Computed properties of Ba2Sn5Ge (Amm2)

This crystal was built from BaSn3 (P63/mmc) by replacing 16.7% of the Sn by Ge in an ordered pattern.

Method
Structure relaxed by LDA in our DFT code. Relaxed separately: the machine-learned potential PET-OMAD-S.

Computing times, on virtual CPUs of a shared Intel Xeon (Granite Rapids) server
Method | k-points | One run
LDA (our DFT code) | 6×6×7 | 70 s on 1 CPU
r2SCAN (VASP) | 6×6×7 | not given
PET-OMAD-S | n/a | under 1 s on 1 CPU
One run is the wall time to compute the 8-atom cell from scratch, at fixed geometry with those k-points, plus any analysis of its bands, orbitals and charges, which differs between methods.

The density of states is a broadened average over interpolated bands, and can be 20% or more from the value at the Fermi level itself.

Structure
The crystal is orthorhombic (Amm2). Its primitive cell in POSCAR format:
Ba2Sn5Ge
1.0
7.1298 0.0787 0
-3.4968 6.0566 0
0 0 5.2594
Ge Sn Ba
1 5 2
Direct
0.2596 0.1298 0.25
0.144 0.2882 0.75
0.144 0.8558 0.75
0.8684 0.1526 0.25
0.8684 0.7159 0.25
0.7181 0.859 0.75
0.3435 0.6717 0.25
0.654 0.327 0.75

Stability
At 0 K, PET-OMAD-S finds no imaginary vibration in a supercell of 64 atoms. Its LDA energy of mixing from BaSn3 and BaGe3 in the P63/mmc structure is +20 meV/atom.

Properties
Formation energy (eV/atom): LDA gives −0.519, PET-OMAD-S gives −0.486
Volume per atom (Å³): LDA gives 28.57, PET-OMAD-S gives 29.74
Bulk modulus (GPa): PET-OMAD-S gives 32
Density of states within 0.4 eV of E_F (states/eV per atom): LDA gives 0.44

It has no band gap in LDA.